Trigonal Al9Ni4Pt2 from first principles

Al9Ni4Pt2 was derived from Al3Ni2 (P-3m1) by replacing 33.3% of the Ni by Pt in an ordered pattern.

We optimised the atoms and lattice with plane-wave r2SCAN in our DFT code, keeping the symmetry. For comparison we relaxed it with PBEsol (our DFT code) and the machine-learned potential MACE-MPA-0.

Computing times, on virtual CPUs of a shared AMD EPYC server
Method | k-points | One run
r2SCAN (our DFT code) | 6×6×6 | 2.2 min on 1 CPU
PBEsol (our DFT code) | 6×6×6 | 88 s on 1 CPU
r2SCAN (our DFT code, second run) | 6×6×6 | 3.3 min on 2 CPUs
HSE06 (our DFT code) | 6×6×6 | 1.9 min on 8 CPUs
HSE12 (our DFT code) | 6×6×6 | 2.2 min on 8 CPUs
MACE-MPA-0 | n/a | under 1 s on 1 CPU
PBEsol+DMFT (w2dynamics) | 6×6×6 | not given
One run is the wall time to compute the 15-atom cell from scratch, at fixed geometry with those k-points, plus any analysis of its bands, orbitals and charges, which differs between methods. DMFT's k-points and times are for primitive cells, which can have fewer atoms, and one run covers its bands and all the iterations of its loop.

The properties listed below are for a state with no moment on Ni. The density of states is a broadened average over interpolated bands, and can be 20% or more from the value at the Fermi level itself.

The crystal is trigonal (R3). Its primitive cell in extended XYZ format, in Å:
15
Lattice="4.0879 0 4.9725 -2.0439 3.5402 4.9725 -2.0439 -3.5402 4.9725" pbc="T T T"
Al -4.041 -0.024 9.883
Al -0.003 0.053 4.911
Al -0.044 -0.029 9.883
Al -2.044 -1.18 8.259
Al 0 2.36 8.159
Al 2.044 -1.18 8.212
Al -0.001 -2.411 6.753
Al 2 1.207 6.753
Al -1.999 1.204 6.753
Pt -2.044 -1.18 5.761
Pt 2.044 -1.18 5.737
Ni 0 2.36 5.702
Ni -0.006 -2.364 9.2
Ni 2.044 1.187 9.2
Ni -2.038 1.176 9.2

Method | Formation energy (eV/atom) | Volume per atom (Å³) | Bulk modulus (GPa) | Density of states within 0.4 eV of E_F (states/eV per atom)
r2SCAN | −0.777 | 14.39 | n/a | 0.23
PBEsol | −0.734 | 14.35 | 149 | 0.26
MACE-MPA-0 | −0.721 | 14.72 | 146 | n/a

It has no band gap in r2SCAN, and the states at the Fermi level are mainly Al p and Ni d. It has none in HSE06 or HSE12 either. GAM in the program VASP disagrees on the formation energy, giving −0.370 eV/atom. Dynamical mean-field theory (PBEsol+DMFT in w2dynamics; U = 8.5 eV and J = 0.93 eV on Ni d) describes the paramagnet at 600 K. Such results depend on U and J. The paramagnet is a Fermi liquid. It has a mass enhancement of 1.1 and no large unscreened d moment.

At 0 K, PBEsol finds no imaginary vibration at the zone centre. Its r2SCAN energy of mixing from Al3Ni2 and Al3Pt2 in the P-3m1 structure is +14 meV/atom.